Crystal record: ScCuAg (I4mm)

This crystal was derived from ScAuAg (I4mm) by replacing Au by Cu.

Our DFT code relaxed the cell in r2SCAN, with our DFT code's soft PAW datasets, plane waves to 500 eV, Gaussian smearing of 0.1 eV. A copy was also relaxed with the hybrid HSE06 (our DFT code).

Computing times, on virtual CPUs of a shared AMD EPYC server
Method | k-points | One run
r2SCAN (our DFT code) | 11×11×11 | 42 s on 1 CPU
SCAN (VASP) | 11×11×11 | not given
HSE06 (our DFT code) | 9×9×9 | 31 s on 4 CPUs
HISS (our DFT code) | 9×9×9 | 30 s on 4 CPUs
One run is the wall time to compute the 3-atom cell from scratch, at fixed geometry with those k-points, plus any analysis of its bands, orbitals and charges, which differs between methods.

The plasma energy is the unscreened one, from the bands' slopes on the Fermi surface, which was sampled on a fine grid of its own, and not on the k-mesh. It is not the plasmon's energy, which is shifted by transitions between bands. Among metals that have been measured, Drude fits to optical data mostly come within 10% of such values for simple and noble metals. They are up to about 40% lower for transition metals and their compounds, and lower still for strongly correlated ones. The mean over directions is a root mean square. The resistivity is only the part that phonons cause in a perfect, ordered crystal, by the Boltzmann equation with harmonic phonons and no thermal expansion. In tests, half of 74 compounds measured 1.1 to 2 times r2SCAN's value, or 1.2 to 2.1 times PBEsol's, in part from their defects. A quarter measured more, carbides often several times as much, and a few about a third less than was computed. The mean over directions is the inverse of the mean conductivity, and is near a polycrystal's value. HSE06 tends to make a metal's bands too wide and its moments too large, so a GGA is often nearer to measurement.

The crystal is tetragonal (I4mm). Its primitive cell in JSON:
{"lattice_angstrom": [[0.0, -3.4012, 0.0], [-3.4012, 0.0, 0.0], [1.7006, -1.7006, -4.3353]], "species": ["Sc", "Ag", "Cu"], "fractional": [[0.0012, 0.9988, 0.9975], [0.3232, 0.6768, 0.3536], [0.6619, 0.3381, 0.6763]]}

Formation energy (eV/atom): r2SCAN gives −0.252, HSE06 gives −0.270
Volume per atom (Å³): r2SCAN gives 16.72, HSE06 gives 17.10
Resistivity from phonons at 300 K (mean over directions), in μΩ cm: r2SCAN gives 10.9
Drude plasma energy (mean over directions), in eV: r2SCAN gives 4.53

It has no band gap in r2SCAN. It has none in HSE06 or HISS either.

At 0 K, r2SCAN finds no imaginary vibration in a supercell of 192 atoms.